Relaxed structures: V2RhNi8

In V2RhNi8, every V atom was replaced by Ti, Mo, Ta or W. Each began in the structure of V2RhNi8, and the atoms and the lattice relaxed within its symmetry.

V2RhNi8 (C2/m), relaxed in PBEsol:
{"group": "C2/m", "cell": {"a": 12.756, "b": 3.517, "c": 5.582, "beta": 105.28}, "sites": [["Ni", "4i", 0.0482, 0.5, 0.7259], ["Ni", "4i", 0.0902, 0, 0.4576], ["Ni", "4i", 0.1832, 0, 0.9043], ["Ni", "4i", 0.2301, 0.5, 0.6364], ["Rh", "2a", 0, 0, 0], ["V", "4i", 0.1394, 0.5, 0.1877]]}

Ti2RhNi8 (C2/m), relaxed in PBEsol:
{"group": "C2/m", "cell": {"a": 12.896, "b": 3.563, "c": 5.652, "beta": 105.38}, "sites": [["Ni", "4i", 0.0487, 0.5, 0.7187], ["Ni", "4i", 0.0901, 0, 0.4622], ["Ni", "4i", 0.1821, 0, 0.897], ["Ni", "4i", 0.2275, 0.5, 0.6389], ["Rh", "2a", 0, 0, 0], ["Ti", "4i", 0.1385, 0.5, 0.1844]]}

Mo2RhNi8 (C2/m), relaxed in PBEsol:
{"group": "C2/m", "cell": {"a": 12.959, "b": 3.591, "c": 5.608, "beta": 104.49}, "sites": [["Mo", "4i", 0.139, 0.5, 0.1904], ["Ni", "4i", 0.0482, 0.5, 0.7266], ["Ni", "4i", 0.0897, 0, 0.4602], ["Ni", "4i", 0.1833, 0, 0.9067], ["Ni", "4i", 0.2295, 0.5, 0.6359], ["Rh", "2a", 0, 0, 0]]}

Ta2RhNi8 (C2/m), relaxed in PBEsol:
{"group": "C2/m", "cell": {"a": 13.123, "b": 3.618, "c": 5.654, "beta": 104.22}, "sites": [["Ni", "4i", 0.049, 0.5, 0.7206], ["Ni", "4i", 0.0883, 0, 0.4618], ["Ni", "4i", 0.1807, 0, 0.8963], ["Ni", "4i", 0.2278, 0.5, 0.6385], ["Rh", "2a", 0, 0, 0], ["Ta", "4i", 0.1387, 0.5, 0.1873]]}

W2RhNi8 (C2/m), relaxed in PBEsol:
{"group": "C2/m", "cell": {"a": 12.988, "b": 3.598, "c": 5.609, "beta": 104.36}, "sites": [["Ni", "4i", 0.0481, 0.5, 0.7272], ["Ni", "4i", 0.0895, 0, 0.4599], ["Ni", "4i", 0.1831, 0, 0.9064], ["Ni", "4i", 0.2296, 0.5, 0.6359], ["Rh", "2a", 0, 0, 0], ["W", "4i", 0.1391, 0.5, 0.1906]]}

Ti2RhNi8 (C2/m), held on the lattice of V2RhNi8, relaxed in r2SCAN:
{"group": "C2/m", "cell": {"a": 12.796, "b": 3.525, "c": 5.603, "beta": 105.32}, "sites": [["Ni", "4i", 0.049, 0.5, 0.7177], ["Ni", "4i", 0.09, 0, 0.463], ["Ni", "4i", 0.1823, 0, 0.8968], ["Ni", "4i", 0.2278, 0.5, 0.6387], ["Rh", "2a", 0, 0, 0], ["Ti", "4i", 0.1387, 0.5, 0.1849]]}

Ti2RhNi8 (C2/m), held on the lattice of V2RhNi8, relaxed in PBEsol:
{"group": "C2/m", "cell": {"a": 12.756, "b": 3.517, "c": 5.582, "beta": 105.28}, "sites": [["Ni", "4i", 0.0487, 0.5, 0.7184], ["Ni", "4i", 0.0902, 0, 0.4624], ["Ni", "4i", 0.1822, 0, 0.8976], ["Ni", "4i", 0.2276, 0.5, 0.6389], ["Rh", "2a", 0, 0, 0], ["Ti", "4i", 0.1386, 0.5, 0.1849]]}
